Relaxed structures: IrPtTe6

Films of IrPtTe6 were cut with (10-10) or (11-20) faces. Each has the bulk's composition, and bare surfaces. The in-plane lattice was held at the bulk's, and all atoms relaxed.

IrPtTe6 (R-3), relaxed in PBEsol:
{"group": "R-3", "cell": {"a": 6.53, "c": 16.053}, "sites": [["Ir", "3b", 0, 0, 0.5], ["Pt", "3a", 0, 0, 0], ["Te", "18f", 0.006, 0.3001, 0.2501]]}

The (10-10) surface of IrPtTe6 (R-3), 9.4 Å film, relaxed in r2SCAN:
40
Lattice="6.6061 0 0 0 16.2906 0 0 0 20.9841" pbc="T T F"
Te 5.137 13.973 5.859
Te 1.411 6.249 6.387
Te 6.01 4.135 6.547
Te 0.797 12.224 6.518
Te 0.99 0.622 6.854
Te 5.487 9.051 6.905
Pt 3.676 5.289 7.024
Ir 3.012 13.456 7.011
Te 4.385 1.288 8.319
Te 2.328 9.573 8.449
Ir 0.149 2.532 8.55
Te 2.586 3.547 8.565
Te 4.785 6.973 8.643
Pt 6.486 10.795 8.681
Te 1.832 14.959 8.678
Te 4.056 12.035 8.833
Te 1.196 6.569 10.071
Te 5.536 14.814 10.189
Te 5.526 4.067 10.373
Pt 3.303 0 10.492
Ir 3.303 8.145 10.492
Te 1.081 12.224 10.611
Te 1.07 1.477 10.795
Te 5.41 9.721 10.913
Te 2.55 4.255 12.152
Te 4.774 1.331 12.306
Pt 0.12 5.495 12.303
Te 1.821 9.318 12.341
Te 4.02 12.743 12.419
Ir 6.457 13.759 12.434
Te 4.278 6.717 12.536
Te 2.221 15.002 12.665
Ir 3.594 2.835 13.973
Pt 2.93 11.002 13.96
Te 1.119 7.24 14.079
Te 5.617 15.668 14.131
Te 0.596 12.156 14.437
Te 5.809 4.066 14.466
Te 5.195 10.041 14.597
Te 1.469 2.318 15.125

The (10-10) surface of IrPtTe6 (R-3), 9.4 Å film, relaxed in PBEsol:
40
Lattice="6.53 0 0 0 16.053 0 0 0 20.9841" pbc="T T F"
Te 5.278 14.229 6.183
Te 0.902 12.143 6.539
Te 5.878 4.168 6.593
Te 1.333 6.42 6.634
Te 0.996 0.715 6.928
Te 5.407 8.914 6.964
Ir 3.122 13.325 7.03
Pt 3.561 5.271 7.063
Te 4.203 1.307 8.309
Te 2.389 9.351 8.366
Ir 0.039 2.535 8.58
Pt 6.506 10.629 8.643
Te 2.433 3.616 8.676
Te 1.86 14.693 8.715
Te 4.759 6.775 8.766
Te 4.12 11.873 8.82
Te 1.135 6.496 10.108
Te 5.578 14.684 10.224
Te 5.318 4.029 10.42
Pt 3.265 0 10.492
Ir 3.265 8.026 10.492
Te 1.212 12.024 10.564
Te 0.952 1.369 10.761
Te 5.395 9.557 10.876
Te 2.41 4.18 12.164
Te 1.771 9.278 12.218
Te 4.67 1.36 12.269
Pt 0.024 5.424 12.341
Te 4.097 12.437 12.308
Ir 6.491 13.518 12.404
Te 4.141 6.702 12.618
Te 2.327 14.746 12.676
Pt 2.969 10.782 13.922
Ir 3.408 2.728 13.954
Te 1.123 7.139 14.02
Te 5.534 15.338 14.056
Te 5.628 3.91 14.445
Te 5.197 9.633 14.351
Te 0.652 11.885 14.391
Te 1.252 1.824 14.801

The (11-20) surface of IrPtTe6 (R-3), 13.1 Å film, relaxed in r2SCAN:
32
Lattice="9.3635 -0.0135 0 -0.0324 6.6357 0 0 0 25.4451" pbc="T T F"
Te 6.938 3.414 6.368
Te 4.827 1.236 6.681
Te 8.984 5.809 6.674
Pt 4.746 3.536 7.927
Ir 9.124 3.529 7.907
Te 2.204 3.786 8.735
Te 8.435 1.172 8.765
Te 5.639 5.823 8.805
Te 2.291 6.61 9.648
Te 8.335 4.328 10.215
Te 5.285 2.509 10.307
Pt 9.359 0.028 11.057
Ir 4.61 0.09 11.061
Te 1.046 2.342 12.048
Te 3.82 4.347 12.029
Te 6.946 0.117 12.351
Te 7.083 3.18 13.094
Te 3.619 0.969 13.397
Te 0.813 5.6 13.416
Ir 0.055 3.221 14.384
Pt 4.67 3.27 14.388
Te 8.744 0.789 15.139
Te 5.662 5.605 15.23
Te 2.342 3.337 15.797
Te 8.358 4.11 16.64
Te 5.594 2.126 16.68
Te 2.429 6.161 16.71
Ir 4.872 6.404 17.539
Pt 9.251 6.397 17.518
Te 9.202 2.062 18.764
Te 5.013 4.125 18.771
Te 7.058 6.519 19.077

The (11-20) surface of IrPtTe6 (R-3), 13.1 Å film, relaxed in PBEsol:
32
Lattice="9.2459 0.0001 0 -0.0224 6.5457 0 0 0 25.4451" pbc="T T F"
Te 6.934 3.329 6.444
Te 4.871 1.047 6.745
Te 9.016 5.587 6.775
Pt 4.717 3.322 7.97
Ir 9.083 3.305 7.986
Te 8.254 1.02 8.839
Te 2.245 3.343 8.899
Te 5.569 5.605 8.875
Te 2.327 0.014 9.65
Te 5.418 2.39 10.336
Te 8.334 4.165 10.264
Ir 4.577 0.049 11.092
Pt 0.007 6.523 11.084
Te 3.655 4.281 12.02
Te 0.991 2.301 12.052
Te 6.893 0.004 12.406
Te 6.964 3.269 13.04
Te 3.621 0.972 13.393
Te 0.935 5.538 13.425
Ir 0.035 3.224 14.354
Pt 4.583 3.296 14.361
Te 8.44 0.883 15.109
Te 5.501 5.654 15.181
Te 2.285 3.259 15.795
Te 2.344 6.475 16.546
Te 5.604 2.253 16.606
Te 8.267 4.213 16.57
Ir 4.752 6.514 17.459
Pt 9.119 6.497 17.476
Te 8.986 2.226 18.701
Te 4.82 4.232 18.67
Te 6.901 6.489 19.001
